Relaxed structures: Ca2YAgSe4

In Ca2YAgSe4, one Se atom in 16 (next to 2 Ag, 3 Ca and 1 Y) was replaced by P, As or Br. All runs used one cell of 32 atoms, in which the atoms and the lattice relaxed.

Ca2YAgSe4 (P2/m), relaxed in r2SCAN (our DFT code):
{"group": "P2/m", "cell": {"a": 7.151, "b": 4.163, "c": 7.162, "beta": 109.52}, "sites": [["Ag", "1a", 0, 0, 0], ["Ca", "1e", 0.5, 0.5, 0], ["Ca", "1g", 0.5, 0, 0.5], ["Se", "2m", 0.2446, 0, 0.7419], ["Se", "2n", 0.2433, 0.5, 0.2531], ["Y", "1f", 0, 0.5, 0.5]]}

Ca2YAgSe4 (P2/m), relaxed in SOGGA11 (VASP):
{"group": "P2/m", "cell": {"a": 7.159, "b": 4.174, "c": 7.163, "beta": 109.59}, "sites": [["Ag", "1a", 0, 0, 0], ["Ca", "1f", 0, 0.5, 0.5], ["Ca", "1g", 0.5, 0, 0.5], ["Se", "2m", 0.2574, 0, 0.7593], ["Se", "2n", 0.2494, 0.5, 0.2383], ["Y", "1e", 0.5, 0.5, 0]]}

Ca2YAgSe4 (P2/m), relaxed in r2SCAN+rVV10 (our DFT code):
{"group": "P2/m", "cell": {"a": 7.12, "b": 4.143, "c": 7.123, "beta": 109.56}, "sites": [["Ag", "1a", 0, 0, 0], ["Ca", "1e", 0.5, 0.5, 0], ["Ca", "1g", 0.5, 0, 0.5], ["Se", "2m", 0.2449, 0, 0.7427], ["Se", "2n", 0.243, 0.5, 0.2522], ["Y", "1f", 0, 0.5, 0.5]]}

P substituting for Se (next to 2 Ag, 3 Ca and 1 Y) in Ca2YAgSe4 (P2/m), 1 in 16, spin-polarized, relaxed in r2SCAN (our DFT code):
32
Lattice="0 -8.3011 0 4.731 4.1506 6.7307 -9.5914 0 6.7331" pbc="T T T"
Ag 0.196 -8.052 0.306
Ag 0.196 -4.399 0.306
Se 1.096 -2.075 1.649
P 1.151 -6.226 1.73
Y -1.194 -6.226 3.278
Y -1.268 -2.075 3.351
Se -0.066 -4.142 4.949
Se -0.066 -0.009 4.949
Se -3.558 -6.226 5.015
Se -3.568 -2.075 5.014
Ca -6.046 -6.226 6.728
Ag -2.443 -4.177 6.715
Ca -6.008 -2.075 6.696
Ca 1.109 -2.075 6.703
Ag -2.443 0.026 6.715
Ca 1.118 2.075 6.689
Se -1.322 -2.075 8.404
Se 2.309 0.011 8.427
Se -1.321 2.075 8.42
Se 2.309 4.139 8.427
Se -4.83 -4.138 8.452
Se -4.83 -0.013 8.452
Ca -7.213 -4.17 10.109
Ca -0.078 -4.139 10.086
Y -3.642 -2.075 10.063
Ca -7.213 0.019 10.109
Ca -0.078 -0.012 10.086
Y -3.668 2.075 10.079
Se -2.5 -4.155 11.702
Se -2.5 0.004 11.702
Se -5.963 -2.075 11.794
Se -5.969 2.075 11.779

P substituting for Se (next to 2 Ag, 3 Ca and 1 Y) in Ca2YAgSe4 (P2/m), 1 in 16, spin-polarized, relaxed in PBEsol (our DFT code):
32
Lattice="0 -8.1864 0 4.6568 4.0932 6.6206 -9.5005 0 6.6648" pbc="T T T"
Ag 0.16 -4.299 0.388
Ag 0.16 0.206 0.388
Se 1.095 -2.047 1.604
P 1.167 -6.14 1.684
Y -1.159 -6.14 3.152
Y -1.252 -2.047 3.253
Se -0.103 -4.087 4.85
Se -0.103 -0.006 4.85
Se -3.475 -6.14 4.983
Se -3.5 -2.047 4.977
Ca -5.992 -6.14 6.637
Ca -5.944 -2.047 6.606
Ca 1.052 -2.047 6.565
Ca 1.048 2.047 6.558
Ag -2.459 -4.111 6.67
Ag -2.459 0.018 6.67
Se -4.806 -4.082 8.34
Se 2.229 -4.107 8.262
Se -1.347 -2.047 8.255
Se -4.806 -0.011 8.34
Se 2.229 0.014 8.262
Se -1.339 2.047 8.278
Y -3.635 -2.047 9.932
Y -3.648 2.047 9.938
Ca -7.153 -4.126 10
Ca -0.097 -4.075 9.954
Ca -7.153 0.033 10
Ca -0.097 -0.018 9.954
Se -2.504 -4.097 11.542
Se -2.504 0.004 11.542
Se -5.904 -2.047 11.677
Se -5.887 2.047 11.698

P substituting for Se (next to 2 Ag, 3 Ca and 1 Y) in Ca2YAgSe4 (P2/m), 1 in 16, spin-polarized, relaxed in SOGGA11 (VASP):
32
Lattice="0 -8.3003 0 4.7395 4.1501 6.7331 -9.6145 0 6.7397" pbc="T T T"
Ag 0.125 -8.152 0.191
Ag 0.125 -4.299 0.191
Se 1.083 -2.075 1.643
P 1.095 -6.225 1.663
Se -2.406 -4.133 1.695
Se -2.406 -0.018 1.695
Y -1.195 -6.225 3.27
Y -1.258 -2.075 3.346
Ca -4.807 -8.287 3.374
Ca -4.807 -4.164 3.374
Ca 2.382 -4.189 3.382
Ca 2.382 0.039 3.382
Se -0.1 -4.146 4.962
Se -0.1 -0.004 4.962
Se -3.519 -6.225 5.057
Se -3.537 -2.075 5.06
Ca -6.066 -6.225 6.733
Ag -2.444 -4.161 6.74
Ca -6.028 -2.075 6.714
Ca 1.11 -2.075 6.706
Ag -2.444 0.011 6.74
Ca 1.1 2.075 6.705
Se -1.349 -2.075 8.398
Se -1.34 2.075 8.414
Se -4.813 -4.143 8.46
Se -4.813 -0.007 8.46
Y -3.655 -2.075 10.079
Y -3.654 2.075 10.076
Se -2.53 -4.156 11.712
Se -2.53 0.006 11.712
Se -5.958 -2.075 11.818
Se -5.892 2.075 11.905

P substituting for Se (next to 2 Ag, 3 Ca and 1 Y) in Ca2YAgSe4 (P2/m), 1 in 16, spin-polarized, relaxed in r2SCAN+rVV10 (our DFT code):
32
Lattice="0 -8.2613 0 4.7073 4.1306 6.6886 -9.5528 0 6.6976" pbc="T T T"
Ag 0.182 -8.024 0.288
Ag 0.182 -4.368 0.288
Se 1.094 -2.065 1.638
P 1.146 -6.196 1.709
Y -1.189 -6.196 3.253
Y -1.261 -2.065 3.328
Se -0.069 -4.123 4.924
Se -0.069 -0.007 4.924
Se -3.541 -6.196 4.995
Se -3.554 -2.065 4.994
Ca 1.105 2.065 6.65
Ca -6.02 -6.196 6.688
Ag -2.435 -4.152 6.68
Ca -5.987 -2.065 6.661
Ca 1.1 -2.065 6.661
Ag -2.435 0.022 6.68
Se -1.318 -2.065 8.35
Se -4.814 -4.119 8.401
Se -4.814 -0.012 8.401
Se 2.293 0.012 8.37
Se -1.317 2.065 8.366
Se 2.293 4.119 8.37
Ca -0.081 -4.119 10.029
Y -3.63 -2.065 10.005
Ca -0.081 -0.012 10.029
Y -3.653 2.065 10.018
Ca -7.187 -4.154 10.053
Ca -7.187 0.023 10.053
Se -2.494 -4.134 11.638
Se -2.494 0.004 11.638
Se -5.942 -2.065 11.734
Se -5.936 2.065 11.739

P substituting for Se (next to 2 Ag, 3 Ca and 1 Y) in Ca2YAgSe4 (P2/m), 1 in 16, spin-polarized, relaxed in HSE06 (our DFT code):
32
Lattice="0 -8.3036 0 4.7378 4.1518 6.7489 -9.587 0 6.7385" pbc="T T T"
Ag 0.194 -8.058 0.297
Ag 0.194 -4.397 0.297
P 1.15 -6.228 1.745
Se -2.416 -4.141 1.706
Se 1.09 -2.076 1.652
Se -2.416 -0.011 1.706
Y -1.197 -6.228 3.292
Y -1.267 -2.076 3.359
Se -3.554 -6.228 5.016
Se -0.063 -4.142 4.954
Se -3.564 -2.076 5.013
Se -0.063 -0.01 4.954
Ca -6.042 -6.228 6.739
Ag -2.436 -4.18 6.727
Ca -6.002 -2.076 6.702
Ca 1.119 -2.076 6.721
Ag -2.436 0.028 6.727
Ca 1.13 2.076 6.705
Se -1.316 -2.076 8.427
Se -1.315 2.076 8.443
Se -4.819 -4.137 8.47
Se -4.819 -0.015 8.47
Ca -7.201 -4.166 10.127
Ca -0.071 -4.141 10.107
Y -3.633 -2.076 10.083
Ca -7.201 0.015 10.127
Ca -0.071 -0.011 10.107
Y -3.662 2.076 10.097
Se -2.494 -4.156 11.719
Se -2.494 0.004 11.719
Se -5.949 -2.076 11.81
Se -5.964 2.076 11.781

As substituting for Se (next to 2 Ag, 3 Ca and 1 Y) in Ca2YAgSe4 (P2/m), 1 in 16, spin-polarized, relaxed in r2SCAN (our DFT code):
32
Lattice="0 -8.2949 0 4.7229 4.1474 6.7309 -9.6359 0 6.7757" pbc="T T T"
Ag 0.12 -8.17 0.192
Ag 0.12 -4.272 0.192
As 1.113 -6.221 1.66
Se -2.445 -4.133 1.734
Se 1.093 -2.074 1.666
Se -2.445 -0.015 1.734
Y -1.233 -6.221 3.326
Y -1.274 -2.074 3.374
Se -3.579 -6.221 5.046
Se -0.065 -4.14 4.973
Se -3.582 -2.074 5.05
Se -0.065 -0.008 4.973
Ca -6.047 -6.221 6.744
Ag -2.464 -4.161 6.743
Ca -6.046 -2.074 6.74
Ca 1.102 -2.074 6.73
Ag -2.464 0.013 6.743
Ca 1.101 2.074 6.721
Se -1.349 -2.074 8.433
Se -1.353 2.074 8.436
Se -4.869 -4.136 8.499
Se -4.869 -0.011 8.499
Ca -0.106 -4.143 10.111
Y -3.671 -2.074 10.101
Ca -0.106 -0.005 10.111
Y -3.685 2.074 10.106
Ca -7.255 -4.159 10.164
Ca -7.255 0.012 10.164
Se -2.517 -4.155 11.724
Se -2.517 0.008 11.724
Se -6.007 -2.074 11.835
Se -5.989 2.074 11.861

As substituting for Se (next to 2 Ag, 3 Ca and 1 Y) in Ca2YAgSe4 (P2/m), 1 in 16, spin-polarized, relaxed in PBEsol (our DFT code):
32
Lattice="0 -8.1912 0 4.642 4.0956 6.6104 -9.5507 0 6.7104" pbc="T T T"
Ag 0.053 -4.201 0.229
Ag 0.053 0.105 0.229
Se 1.082 -2.048 1.61
Y -1.204 -6.143 3.22
Ca 2.343 -4.114 3.339
Y -1.258 -2.048 3.29
Ca 2.343 0.018 3.339
Ca -4.773 -8.184 3.36
Ca -4.773 -4.103 3.36
Se -0.097 -4.09 4.878
Se -0.097 -0.006 4.878
Se -3.499 -6.143 5.006
Se -3.52 -2.048 5.012
Ca -5.974 -6.143 6.646
Ca -5.987 -2.048 6.649
Ca 1.047 -2.048 6.596
Ca 1.037 2.048 6.59
Ag -2.524 -4.103 6.716
Ag -2.524 0.007 6.716
As -8.427 -6.143 8.307
Se -1.37 -2.048 8.281
Se 2.196 0.016 8.3
Se -1.373 2.048 8.29
Se 2.196 4.079 8.3
Se -4.855 -4.085 8.389
Se -4.855 -0.011 8.389
Y -3.65 -2.048 9.953
Y -3.66 2.048 9.956
Se -2.526 -4.102 11.557
Se -2.526 0.006 11.557
Se -5.946 -2.048 11.718
Se -5.92 2.048 11.762

As substituting for Se (next to 2 Ag, 3 Ca and 1 Y) in Ca2YAgSe4 (P2/m), 1 in 16, spin-polarized, relaxed in SOGGA11 (VASP):
32
Lattice="0 -8.304 0 4.742 4.152 6.745 -9.6418 0 6.7667" pbc="T T T"
As 1.063 -6.228 1.616
Se -2.406 -4.134 1.733
Se 1.073 -2.076 1.65
Se -2.406 -0.018 1.733
Y -1.236 -6.228 3.348
Y -1.258 -2.076 3.381
Se -0.087 -4.145 4.999
Se -0.087 -0.007 4.999
Se -3.55 -6.228 5.08
Se -3.552 -2.076 5.082
Ca -6.057 -6.228 6.744
Ca -6.054 -2.076 6.745
Ca 1.129 -2.076 6.745
Ca 1.114 2.076 6.743
Ag -2.451 -4.15 6.757
Ag -2.451 -0.002 6.757
Ag -9.57 -8.23 6.865
Ag -9.57 -4.226 6.865
Se -1.354 -2.076 8.426
Se -1.354 2.076 8.426
Se -4.827 -4.143 8.494
Se -4.827 -0.009 8.494
Ca -0.082 -4.148 10.129
Y -3.664 -2.076 10.109
Ca -0.082 -0.004 10.129
Y -3.659 2.076 10.099
Ca -7.254 -4.176 10.16
Ca -7.254 0.024 10.16
Se -2.535 -4.161 11.737
Se -2.535 0.009 11.737
Se -5.978 -2.076 11.848
Se -5.92 2.076 11.93

As substituting for Se (next to 2 Ag, 3 Ca and 1 Y) in Ca2YAgSe4 (P2/m), 1 in 16, spin-polarized, relaxed in r2SCAN+rVV10 (our DFT code):
32
Lattice="0 -8.2666 0 4.7011 4.1333 6.6884 -9.5884 0 6.7309" pbc="T T T"
Ag 0.109 -8.133 0.178
Ag 0.109 -4.267 0.178
As 1.118 -6.2 1.653
Se -2.429 -4.12 1.714
Se 1.092 -2.067 1.653
Se -2.429 -0.014 1.714
Y -1.228 -6.2 3.307
Y -1.263 -2.067 3.349
Se -0.067 -4.126 4.947
Se -0.067 -0.007 4.947
Se -3.561 -6.2 5.018
Se -3.566 -2.067 5.023
Ca -6.01 -6.2 6.699
Ag -2.452 -4.144 6.701
Ca -6.018 -2.067 6.699
Ca 1.097 -2.067 6.687
Ag -2.452 0.011 6.701
Ca 1.097 2.067 6.676
Se -4.841 -4.122 8.439
Se -1.337 -2.067 8.375
Se -4.841 -0.012 8.439
Se -1.344 2.067 8.377
Ca -0.103 -4.13 10.047
Y -3.65 -2.067 10.037
Ca -0.103 -0.003 10.047
Y -3.667 2.067 10.042
Ca -7.22 -4.143 10.096
Ca -7.22 0.01 10.096
Se -2.506 -4.14 11.657
Se -2.506 0.007 11.657
Se -5.978 -2.067 11.764
Se -5.961 2.067 11.789

Br substituting for Se (next to 2 Ag, 3 Ca and 1 Y) in Ca2YAgSe4 (P2/m), 1 in 16, spin-polarized, relaxed in r2SCAN (our DFT code):
32
Lattice="0 -8.3073 0 4.7357 4.1537 6.7511 -9.6052 0 6.756" pbc="T T T"
Br 1.168 -6.23 1.748
Se 1.114 -2.077 1.675
Se -2.342 -4.174 1.752
Se -2.342 0.021 1.752
Y -1.22 -2.077 3.405
Y -1.328 -6.23 3.509
Se -0.013 -4.16 5.018
Se -0.013 0.006 5.018
Se -3.585 -6.23 5.069
Se -3.553 -2.077 5.056
Ca -5.921 -6.23 6.725
Ag -2.404 -4.12 6.768
Ca -5.991 -2.077 6.756
Ca 1.149 -2.077 6.787
Ag -2.404 -0.034 6.768
Ca 1.157 2.077 6.778
Se -1.315 2.077 8.449
Se -4.836 -4.155 8.508
Se -1.294 -2.077 8.473
Se -4.836 0.001 8.508
Y -3.619 -2.077 10.132
Ca -0.071 0.021 10.122
Y -3.638 2.077 10.136
Ca -0.071 4.132 10.122
Ca -7.212 -4.048 10.161
Ca -7.212 -0.106 10.161
Se -6.1 2.077 11.673
Se -2.48 -4.147 11.808
Se -2.48 -0.007 11.808
Se -5.948 -2.077 11.882
Ag -5.004 0.221 13.301
Ag -5.004 3.933 13.301

Br substituting for Se (next to 2 Ag, 3 Ca and 1 Y) in Ca2YAgSe4 (P2/m), 1 in 16, spin-polarized, relaxed in PBEsol (our DFT code):
32
Lattice="0 -8.2064 0 4.6493 4.1032 6.6214 -9.5358 0 6.7003" pbc="T T T"
Se 1.019 -2.052 1.6
Br 1.1 -6.155 1.716
Se -2.335 -4.124 1.753
Se -2.335 0.021 1.753
Ca 2.33 -3.985 3.324
Ca 2.33 -0.118 3.324
Y -1.263 -2.052 3.395
Y -1.359 -6.155 3.487
Se -0.021 -4.109 4.948
Se -0.021 0.006 4.948
Se 3.382 2.052 4.852
Se -7.125 -4.113 5.041
Se -3.557 -2.052 5.046
Se -7.125 0.01 5.041
Se -3.585 -6.155 5.058
Se 3.573 -2.052 5.096
Ag -2.284 -4.085 6.543
Ag -2.284 -0.018 6.543
Ca -5.891 -6.155 6.71
Ca -5.964 -2.052 6.731
Ca 1.065 -2.052 6.716
Ca 1.082 2.052 6.709
Se -1.394 -2.052 8.328
Se -1.418 2.052 8.31
Se -4.825 -4.101 8.44
Se -4.825 -0.002 8.44
Y -3.659 -2.052 10.048
Ca -0.136 0.02 9.952
Ca -0.136 4.083 9.952
Y -3.692 2.052 10.065
Ag -4.878 0.212 12.94
Ag -4.878 3.891 12.94

Br substituting for Se (next to 2 Ag, 3 Ca and 1 Y) in Ca2YAgSe4 (P2/m), 1 in 16, spin-polarized, relaxed in SOGGA11 (VASP):
32
Lattice="0 -8.3506 0 4.7462 4.1753 6.7694 -9.6077 0 6.7611" pbc="T T T"
Se 1.085 -2.088 1.645
Br 1.127 -6.263 1.801
Se -2.296 -4.197 1.758
Se -2.296 0.022 1.758
Ca 2.392 -4.047 3.412
Y -1.215 -2.088 3.422
Ca 2.392 -0.128 3.412
Y -1.286 -6.263 3.514
Se -0.035 -4.174 5.05
Se -0.035 -0.002 5.05
Se -3.545 -6.263 5.092
Se -3.529 -2.088 5.083
Ag 4.55 0.265 6.544
Ag 4.55 3.91 6.544
Ca -5.883 -6.263 6.727
Ag -2.411 -4.156 6.765
Ca -5.98 -2.088 6.764
Ca 1.17 -2.088 6.809
Ag -2.411 -0.019 6.765
Ca 1.174 2.088 6.798
Se -1.336 2.088 8.439
Se -4.789 -4.175 8.523
Se -1.308 -2.088 8.461
Se -4.789 0 8.523
Y -3.603 -2.088 10.147
Ca -0.061 0.019 10.14
Ca -0.061 4.157 10.14
Y -3.627 2.088 10.164
Se -6.112 2.088 11.643
Se -2.503 -4.166 11.843
Se -2.503 -0.009 11.843
Se -5.902 -2.088 11.929

Br substituting for Se (next to 2 Ag, 3 Ca and 1 Y) in Ca2YAgSe4 (P2/m), 1 in 16, spin-polarized, relaxed in r2SCAN+rVV10 (our DFT code):
32
Lattice="0 -8.2689 0 4.7133 4.1344 6.7111 -9.5611 0 6.7168" pbc="T T T"
Br 1.157 -6.202 1.726
Se -2.329 -4.156 1.739
Se 1.109 -2.067 1.656
Se -2.329 0.021 1.739
Y -1.213 -2.067 3.388
Y -1.317 -6.202 3.489
Se -3.569 -6.202 5.047
Se -0.011 -4.141 4.994
Se -3.537 -2.067 5.033
Se -0.011 0.006 4.994
Ca -5.901 -6.202 6.69
Ag -2.4 -4.106 6.724
Ca -5.963 -2.067 6.717
Ca 1.145 -2.067 6.747
Ag -2.4 -0.028 6.724
Ca 1.157 2.067 6.739
Se -1.288 -2.067 8.415
Se -1.307 2.067 8.392
Se -4.813 -4.136 8.454
Se -4.813 0.001 8.454
Ca -7.181 -4.03 10.098
Y -3.602 -2.067 10.071
Ca -7.181 -0.105 10.098
Ca -0.071 0.02 10.062
Y -3.621 2.067 10.079
Ca -0.071 4.115 10.062
Se -6.075 2.067 11.606
Se -2.469 -4.127 11.744
Se -2.469 -0.007 11.744
Se -5.92 -2.067 11.819
Ag -4.984 0.215 13.227
Ag -4.984 3.92 13.227
